Relaxed structures: LuLaTe6

A uniaxial stress strained LuLaTe6 along [100]. Positive strain is tensile. Indices refer to the conventional cell of the ordered crystal (Amm2). The atoms and the rest of the lattice relaxed, so that the only stress is the imposed one.

LuLaTe6 (Amm2), -2.4% uniaxial strain along [100], relaxed in PBE+D3(BJ) (VASP):
{"group": "Amm2", "cell": {"a": 4.204, "b": 4.392, "c": 25.563}, "sites": [["La", "2b", 0.5, 0, 0.1692], ["Lu", "2a", 0, 0, 0.8319], ["Te", "2a", 0, 0, 0.067], ["Te", "2a", 0, 0, 0.4274], ["Te", "2a", 0, 0, 0.7098], ["Te", "2b", 0.5, 0, 0.2984], ["Te", "2b", 0.5, 0, 0.5682], ["Te", "2b", 0.5, 0, 0.928]]}

LuLaTe6 (Amm2), -1.2% uniaxial strain along [100], relaxed in PBE+D3(BJ) (VASP):
{"group": "Amm2", "cell": {"a": 4.255, "b": 4.36, "c": 25.522}, "sites": [["La", "2b", 0.5, 0, 0.1692], ["Lu", "2a", 0, 0, 0.832], ["Te", "2a", 0, 0, 0.0673], ["Te", "2a", 0, 0, 0.4274], ["Te", "2a", 0, 0, 0.7096], ["Te", "2b", 0.5, 0, 0.2985], ["Te", "2b", 0.5, 0, 0.568], ["Te", "2b", 0.5, 0, 0.928]]}

LuLaTe6 (Amm2), +1.2% uniaxial strain along [100], relaxed in PBE+D3(BJ) (VASP):
{"group": "Amm2", "cell": {"a": 4.359, "b": 4.285, "c": 25.509}, "sites": [["La", "2b", 0.5, 0, 0.1694], ["Lu", "2a", 0, 0, 0.8318], ["Te", "2a", 0, 0, 0.0682], ["Te", "2a", 0, 0, 0.4274], ["Te", "2a", 0, 0, 0.7096], ["Te", "2b", 0.5, 0, 0.2985], ["Te", "2b", 0.5, 0, 0.5677], ["Te", "2b", 0.5, 0, 0.9275]]}

LuLaTe6 (Amm2), +2.4% uniaxial strain along [100], relaxed in PBE+D3(BJ) (VASP):
{"group": "Amm2", "cell": {"a": 4.41, "b": 4.249, "c": 25.499}, "sites": [["La", "2b", 0.5, 0, 0.1695], ["Lu", "2a", 0, 0, 0.8316], ["Te", "2a", 0, 0, 0.0686], ["Te", "2a", 0, 0, 0.4274], ["Te", "2a", 0, 0, 0.7095], ["Te", "2b", 0.5, 0, 0.2985], ["Te", "2b", 0.5, 0, 0.5676], ["Te", "2b", 0.5, 0, 0.9274]]}

LuLaTe6 (Amm2), +2.4% uniaxial strain along [100], other dimensions held, relaxed in PBE+D3(BJ) (VASP):
{"group": "Amm2", "cell": {"a": 4.41, "b": 4.324, "c": 25.508}, "sites": [["La", "2b", 0.5, 0, 0.8301], ["Lu", "2a", 0, 0, 0.1687], ["Te", "2a", 0, 0, 0.2907], ["Te", "2a", 0, 0, 0.5733], ["Te", "2a", 0, 0, 0.931], ["Te", "2b", 0.5, 0, 0.0732], ["Te", "2b", 0.5, 0, 0.4315], ["Te", "2b", 0.5, 0, 0.7014]]}
